Relaxed structures: MgScRh4

One point defect at a time was put into MgScRh4: Mg vacancy; Sc vacancy; H interstitial. The perfect cell has 24 atoms. Its lattice was held, and the atoms relaxed.

MgScRh4 (F-43m), relaxed in PBEsol (VASP):
{"group": "F-43m", "cell": {"a": 7.229}, "sites": [["Mg", "4d", 0.25, 0.25, 0.75], ["Rh", "16e", 0.1249, 0.1249, 0.3751], ["Sc", "4a", 0, 0, 0]]}

A neutral Mg vacancy in MgScRh4 (F-43m), 24-atom cell, relaxed in PBEsol (VASP):
23
Lattice="0 7.2292 0 0 0 7.2292 7.2292 0 0" pbc="T T T"
Rh 2.709 1.023 0.803
Rh 6.306 4.56 0.854
Rh 0.788 2.684 1.015
Rh 4.435 6.371 0.98
Mg 5.394 1.803 1.807
Mg 1.807 5.398 1.803
Rh 1.032 0.794 2.709
Rh 2.693 2.717 2.696
Rh 4.533 4.476 2.694
Rh 6.343 6.348 2.676
Sc 7.102 3.733 3.724
Sc 3.725 7.099 3.735
Rh 6.38 0.984 4.435
Rh 4.467 2.68 4.523
Rh 2.693 4.532 4.479
Rh 0.841 6.293 4.567
Mg 1.804 1.806 5.401
Rh 4.567 0.846 6.302
Rh 6.336 2.689 6.335
Rh 2.675 6.348 6.344
Rh 0.988 4.431 6.382
Sc 3.737 3.727 7.1
Sc 7.127 7.129 7.13

A neutral Sc vacancy in MgScRh4 (F-43m), 24-atom cell, relaxed in PBEsol (VASP):
23
Lattice="0 7.2292 0 0 0 7.2292 7.2292 0 0" pbc="T T T"
Rh 6.348 4.558 0.907
Rh 4.54 6.366 0.907
Rh 2.779 0.978 0.966
Rh 0.961 2.797 0.966
Mg 5.512 1.707 1.712
Mg 1.69 5.53 1.712
Rh 4.395 4.412 2.549
Rh 0.811 0.829 2.595
Rh 6.212 6.23 2.848
Rh 2.608 2.625 2.927
Sc 3.596 0.008 3.641
Sc 7.22 3.614 3.641
Rh 6.328 0.951 4.502
Rh 4.59 2.819 4.516
Rh 2.802 4.607 4.516
Rh 0.933 6.346 4.502
Mg 1.627 1.645 5.613
Mg 5.569 5.587 5.595
Rh 4.428 0.921 6.241
Rh 0.903 4.446 6.241
Rh 6.292 2.673 6.407
Rh 2.656 6.309 6.407
Sc 3.603 3.621 7.197

A neutral H interstitial in MgScRh4 (F-43m), 24-atom cell, relaxed in PBEsol (VASP):
25
Lattice="0 7.2292 0 0 0 7.2292 7.2292 0 0" pbc="T T T"
Sc 0.028 0.04 0.029
Sc 3.678 3.606 0.104
Rh 0.863 2.653 0.884
Rh 6.349 4.522 0.93
Rh 4.476 6.281 0.926
Rh 2.83 1.027 1.051
Mg 1.792 5.481 1.702
Mg 5.462 1.768 1.813
Rh 6.323 6.378 2.697
Rh 0.945 0.912 2.767
Rh 2.561 2.93 2.814
Rh 4.582 4.496 2.787
Sc 7.158 3.565 3.61
H 1.797 4.59 3.596
Sc 3.66 7.192 3.647
Rh 4.579 2.484 4.389
Rh 1.05 6.122 4.363
Rh 6.492 0.764 4.675
Rh 3.052 4.487 4.86
Mg 1.852 1.845 5.453
Mg 5.537 5.45 5.494
Rh 6.302 2.766 6.285
Rh 4.555 0.897 6.387
Rh 0.941 4.52 6.365
Rh 2.597 6.492 6.411
